Relaxed structures: Cd2Mg2S3Te

Hydrostatic pressure was applied to Cd2Mg2S3Te. The atoms and the lattice relaxed at each pressure.

Cd2Mg2S3Te (Pmmm), unstable to distortion according to a learned potential, relaxed in r2SCAN+D4 (VASP):
{"group": "Pmmm", "cell": {"a": 3.887, "b": 5.547, "c": 7.812}, "sites": [["Cd", "2q", 0, 0, 0.2269], ["Mg", "1f", 0.5, 0.5, 0], ["Mg", "1h", 0.5, 0.5, 0.5], ["S", "1b", 0.5, 0, 0], ["S", "2r", 0, 0.5, 0.24], ["Te", "1d", 0.5, 0, 0.5]]}

Cd2Mg2S3Te (Pmmm), unstable to distortion according to a learned potential, relaxed in AM05 (SIESTA):
{"group": "Pmmm", "cell": {"a": 3.879, "b": 5.567, "c": 7.827}, "sites": [["Cd", "2q", 0, 0, 0.2258], ["Mg", "1f", 0.5, 0.5, 0], ["Mg", "1h", 0.5, 0.5, 0.5], ["S", "1b", 0.5, 0, 0], ["S", "2r", 0, 0.5, 0.2415], ["Te", "1d", 0.5, 0, 0.5]]}

Cd2Mg2S3Te (Pmmm), at 2 GPa, relaxed in r2SCAN (VASP):
{"group": "Pmmm", "cell": {"a": 3.869, "b": 5.52, "c": 7.776}, "sites": [["Cd", "2q", 0, 0, 0.227], ["Mg", "1f", 0.5, 0.5, 0], ["Mg", "1h", 0.5, 0.5, 0.5], ["S", "1b", 0.5, 0, 0], ["S", "2r", 0, 0.5, 0.2404], ["Te", "1d", 0.5, 0, 0.5]]}

Cd2Mg2S3Te (Pmmm), at 2 GPa, relaxed in PBEsol (VASP):
{"group": "Pmmm", "cell": {"a": 3.823, "b": 5.498, "c": 7.718}, "sites": [["Cd", "2q", 0, 0, 0.2266], ["Mg", "1f", 0.5, 0.5, 0], ["Mg", "1h", 0.5, 0.5, 0.5], ["S", "1b", 0.5, 0, 0], ["S", "2r", 0, 0.5, 0.2418], ["Te", "1d", 0.5, 0, 0.5]]}

Cd2Mg2S3Te (Pmmm), at 2 GPa, relaxed in r2SCAN+D4 (VASP):
{"group": "Pmmm", "cell": {"a": 3.855, "b": 5.497, "c": 7.746}, "sites": [["Cd", "2q", 0, 0, 0.227], ["Mg", "1f", 0.5, 0.5, 0], ["Mg", "1h", 0.5, 0.5, 0.5], ["S", "1b", 0.5, 0, 0], ["S", "2r", 0, 0.5, 0.2405], ["Te", "1d", 0.5, 0, 0.5]]}

Cd2Mg2S3Te (Pmmm), at 2 GPa, relaxed in AM05 (SIESTA):
{"group": "Pmmm", "cell": {"a": 3.845, "b": 5.512, "c": 7.759}, "sites": [["Cd", "2q", 0, 0, 0.2259], ["Mg", "1f", 0.5, 0.5, 0], ["Mg", "1h", 0.5, 0.5, 0.5], ["S", "1b", 0.5, 0, 0], ["S", "2r", 0, 0.5, 0.2418], ["Te", "1d", 0.5, 0, 0.5]]}

Cd2Mg2S3Te (Pmmm), at 4 GPa, relaxed in r2SCAN (VASP):
{"group": "Pmmm", "cell": {"a": 3.839, "b": 5.474, "c": 7.716}, "sites": [["Cd", "2q", 0, 0, 0.2271], ["Mg", "1f", 0.5, 0.5, 0], ["Mg", "1h", 0.5, 0.5, 0.5], ["S", "1b", 0.5, 0, 0], ["S", "2r", 0, 0.5, 0.2408], ["Te", "1d", 0.5, 0, 0.5]]}

Cd2Mg2S3Te (Pmmm), at 4 GPa, relaxed in PBEsol (VASP):
{"group": "Pmmm", "cell": {"a": 3.794, "b": 5.451, "c": 7.661}, "sites": [["Cd", "2q", 0, 0, 0.2267], ["Mg", "1f", 0.5, 0.5, 0], ["Mg", "1h", 0.5, 0.5, 0.5], ["S", "1b", 0.5, 0, 0], ["S", "2r", 0, 0.5, 0.2421], ["Te", "1d", 0.5, 0, 0.5]]}

Cd2Mg2S3Te (Pmmm), at 4 GPa, relaxed in r2SCAN+D4 (VASP):
{"group": "Pmmm", "cell": {"a": 3.826, "b": 5.454, "c": 7.689}, "sites": [["Cd", "2q", 0, 0, 0.2272], ["Mg", "1f", 0.5, 0.5, 0], ["Mg", "1h", 0.5, 0.5, 0.5], ["S", "1b", 0.5, 0, 0], ["S", "2r", 0, 0.5, 0.2409], ["Te", "1d", 0.5, 0, 0.5]]}

Cd2Mg2S3Te (Pmmm), at 4 GPa, relaxed in AM05 (SIESTA):
{"group": "Pmmm", "cell": {"a": 3.815, "b": 5.465, "c": 7.7}, "sites": [["Cd", "2q", 0, 0, 0.2261], ["Mg", "1f", 0.5, 0.5, 0], ["Mg", "1h", 0.5, 0.5, 0.5], ["S", "1b", 0.5, 0, 0], ["S", "2r", 0, 0.5, 0.2422], ["Te", "1d", 0.5, 0, 0.5]]}

Cd2Mg2S3Te (Pmmm), at 8 GPa, relaxed in r2SCAN (VASP):
{"group": "Pmmm", "cell": {"a": 3.788, "b": 5.396, "c": 7.613}, "sites": [["Cd", "2q", 0, 0, 0.2273], ["Mg", "1f", 0.5, 0.5, 0], ["Mg", "1h", 0.5, 0.5, 0.5], ["S", "1b", 0.5, 0, 0], ["S", "2r", 0, 0.5, 0.2414], ["Te", "1d", 0.5, 0, 0.5]]}

Cd2Mg2S3Te (Pmmm), at 8 GPa, relaxed in PBEsol (VASP):
{"group": "Pmmm", "cell": {"a": 3.744, "b": 5.371, "c": 7.563}, "sites": [["Cd", "2q", 0, 0, 0.2268], ["Mg", "1f", 0.5, 0.5, 0], ["Mg", "1h", 0.5, 0.5, 0.5], ["S", "1b", 0.5, 0, 0], ["S", "2r", 0, 0.5, 0.2427], ["Te", "1d", 0.5, 0, 0.5]]}

Cd2Mg2S3Te (Pmmm), at 8 GPa, relaxed in r2SCAN+D4 (VASP):
{"group": "Pmmm", "cell": {"a": 3.776, "b": 5.378, "c": 7.589}, "sites": [["Cd", "2q", 0, 0, 0.2273], ["Mg", "1f", 0.5, 0.5, 0], ["Mg", "1h", 0.5, 0.5, 0.5], ["S", "1b", 0.5, 0, 0], ["S", "2r", 0, 0.5, 0.2415], ["Te", "1d", 0.5, 0, 0.5]]}

Cd2Mg2S3Te (Pmmm), at 8 GPa, relaxed in AM05 (SIESTA):
{"group": "Pmmm", "cell": {"a": 3.763, "b": 5.384, "c": 7.596}, "sites": [["Cd", "2q", 0, 0, 0.2262], ["Mg", "1f", 0.5, 0.5, 0], ["Mg", "1h", 0.5, 0.5, 0.5], ["S", "1b", 0.5, 0, 0], ["S", "2r", 0, 0.5, 0.2428], ["Te", "1d", 0.5, 0, 0.5]]}
